Relaxed structures: LiAuO

One point defect at a time was put into LiAuO: O vacancy; Au vacancy; Li vacancy. The perfect cell has 24 atoms. Its lattice was held, and the atoms relaxed.

A neutral O vacancy in LiAuO (Cmme), 24-atom cell, relaxed in PBEsol (VASP):
{"group": "Fmm2", "cell": {"a": 12.632, "b": 13.2, "c": 8.316}, "sites": [["Au", "8c", 0, 0.0978, 0.621], ["Au", "8c", 0, 0.1293, 0.13], ["Au", "16e", 0.2491, 0.1248, 0.1263], ["Li", "8d", 0.123, 0, 0.8743], ["Li", "8d", 0.1261, 0, 0.3952], ["Li", "16e", 0.1249, 0.2477, 0.8658], ["O", "4a", 0, 0, 0.0008], ["O", "8b", 0.25, 0.25, 0.4866], ["O", "8c", 0, 0.2378, 0.7475], ["O", "8d", 0.2462, 0, 0.2673]]}

A neutral Au vacancy in LiAuO (Cmme), 24-atom cell, relaxed in PBEsol (VASP):
{"group": "C2/m", "cell": {"a": 8.316, "b": 12.632, "c": 7.8, "beta": 122.21}, "sites": [["Au", "2a", 0, 0, 0], ["Au", "4f", 0.25, 0.25, 0.5], ["Au", "4g", 0, 0.2323, 0], ["Au", "4i", 0.1759, 0, 0.4436], ["Li", "8j", 0.0802, 0.3793, 0.7413], ["Li", "8j", 0.2336, 0.1066, 0.7724], ["O", "4i", 0.0795, 0.5, 0.2846], ["O", "4i", 0.0912, 0, 0.8091], ["O", "8j", 0.2358, 0.2609, 0.7502]]}

A neutral Li vacancy in LiAuO (Cmme), 24-atom cell, spin-polarized, relaxed in PBEsol (VASP):
{"group": "C2/m", "cell": {"a": 8.316, "b": 13.2, "c": 7.562, "beta": 123.36}, "sites": [["Au", "8j", 0.1171, 0.3761, 0.7457], ["Au", "8j", 0.1336, 0.125, 0.7536], ["Li", "2b", 0, 0.5, 0], ["Li", "4f", 0.25, 0.25, 0.5], ["Li", "4g", 0, 0.2199, 0], ["Li", "4i", 0.249, 0, 0.4715], ["O", "4i", 0.0023, 0, 0.7533], ["O", "4i", 0.0263, 0.5, 0.2596], ["O", "8j", 0.2361, 0.2466, 0.2469]]}
